Crystal record: SrCaAu2P2 (Imm2)

SrCaAu2P2 was built from SrAuP (P63/mmc) by replacing 50% of the Sr by Ca in an ordered pattern.

r2SCAN: meta-GGA DFT (our DFT code), gave the structure
PBEsol: plane-wave DFT (our DFT code), relaxed for itself
PET-OMat-S: machine-learned potential, relaxed for itself

Computing times, on virtual CPUs of a shared AMD EPYC server
Method | k-points | One run
r2SCAN (our DFT code) | 6×6×6 | 2.8 min on 1 CPU
r2SCAN (VASP) | 6×6×6 | not given
PBEsol (our DFT code) | 6×6×6 | 1.7 min on 1 CPU
MS-B86bl (VASP) | 6×6×6 | not given
r2SCAN+SOC (our DFT code) | 6×6×6 | 1.9 min on 4 CPUs
HSE06 (our DFT code) | 4×4×4 | 97 s on 4 CPUs
CAM-B3LYP (our DFT code) | 4×4×4 | 2.7 min on 4 CPUs
PET-OMat-S | n/a | under 1 s on 1 CPU
One run is the wall time to compute the 12-atom cell from scratch, at fixed geometry with those k-points, plus any analysis of its bands, orbitals and charges, which differs between methods. Semilocal runs correct the energies, forces and stresses of HSE06 (our DFT code) and CAM-B3LYP (our DFT code) for a coarse k-mesh, and a single run's time leaves them out.

The formation energy's elemental references include orthorhombic P.

The crystal is orthorhombic (Imm2). Its primitive cell in fractional coordinates:
a, b, c = 4.304, 7.462, 9.284 Å; α, β, γ = 113.69°, 103.4°, 90°
P 0.625 0.96 0.25
P 0.125 0.4547 0.25
P 0.3768 0.0426 0.7536
P 0.8732 0.5391 0.7464
Ca 0.0001 0.0028 0.0001
Ca 0.2499 0.2527 0.4999
Sr 0.5001 0.4984 0.0001
Sr 0.7499 0.7483 0.4999
Au 0.8731 0.2064 0.7462
Au 0.3769 0.7102 0.7538
Au 0.125 0.7979 0.25
Au 0.625 0.2869 0.25

Property | r2SCAN | PBEsol | PET-OMat-S
Formation energy (eV/atom) | −1.024 | −0.933 | −0.897
Volume per atom (Å³) | 22.01 | 21.39 | 22.45
Bulk modulus (GPa) | n/a | 74 | 65
Shear modulus (GPa) | n/a | 38 | 33
Debye temperature from elasticity (K) | n/a | 268 | 250

It has no band gap in r2SCAN. It has none in HSE06 either. CAM-B3LYP typically makes a semiconductor's gap 2.5 eV too wide. The hybrid CAM-B3LYP in our DFT code disagrees on the band gap, giving 1.96 eV.

At 0 K, r2SCAN finds no imaginary vibration at the zone centre. Its r2SCAN energy of mixing from SrAuP and CaAuP in the P63/mmc structure is +10 meV/atom.